Computed properties of MoWB (Ima2)

This crystal was built from W2B (I4/mcm) by replacing 50% of the W by Mo in an ordered pattern.

The geometry is from r2SCAN (VASP, 520 eV cutoff) under symmetry constraints. Single-point runs followed with the hybrid HSE06 (VASP) and RPA@r2SCAN (VASP). Values from PBEsol (Quantum ESPRESSO) follow a separate relaxation.

Computing times, on virtual CPUs of a shared Intel Xeon server
Method | k-points | One run
r2SCAN (VASP) | 11×11×11 | not given
r2SCAN (GPAW) | 11×11×11 | 3.7 min on 8 CPUs
PBEsol (Quantum ESPRESSO) | 11×11×11 | not given
r2SCAN+rVV10 (VASP) | 11×11×11 | not given
HSE06 (VASP) | 10×10×10 | not given
RPA@r2SCAN (VASP) | n/a | not given
PBEsol+DMFT (w2dynamics) | 10×10×10 | not given
One run is the wall time to compute the 6-atom cell from scratch, at fixed geometry with those k-points, plus any analysis of its bands, orbitals and charges, which differs between methods. HSE06 (VASP) takes its exact exchange from every second k-point along each axis. The RPA's time for a cell covers about twenty starts of its program, on the primitive cell and several k-meshes, which count as one run. DMFT's k-points and times are for primitive cells, which can have fewer atoms, and one run covers its bands and all the iterations of its loop.

The RPA's numerical error is about 5 meV per atom in a crystal with a clear gap and 15 in one without, or at times three times that, so it doesn't resolve smaller differences. HSE06 tends to make a metal's bands too wide and its moments too large, so a GGA is often nearer to measurement. The density of states is a broadened average over interpolated bands, and can be 20% or more from the value at the Fermi level itself.

{"space_group": "Ima2 (No. 46)", "abc_angstrom": [4.758, 5.557, 5.556], "angles": [90, 90, 90], "sites": [["B", "4a", 0, 0, 0.2502], ["W", "4b", 0.25, 0.3306, 0.4196], ["Mo", "4b", 0.25, 0.6702, 0.0801]]}

Method | Formation energy (eV/atom) | Volume per atom (Å³) | Density of states within 0.4 eV of E_F (states/eV per atom)
r2SCAN | −0.296 | 12.24 | 0.56
HSE06 | n/a | n/a | 0.44
PBEsol | −0.339 | 12.05 | 0.59
RPA@r2SCAN | −0.306 | n/a | n/a

It has no band gap in r2SCAN, and the states at the Fermi level are mainly Mo d and W d. It has none in HSE06 either. Dynamical mean-field theory (PBEsol+DMFT in w2dynamics; U = 3.2 eV and J = 0.53 eV on Mo d) describes the paramagnet at 600 K. Such results depend on U and J. The paramagnet is a Fermi liquid. It has a mass enhancement of 1.0 and no large unscreened d moment.

At 0 K, the machine-learned potential MACE-MPA-0 finds it unstable, with imaginary vibration at the zone centre (down to 171i cm⁻¹).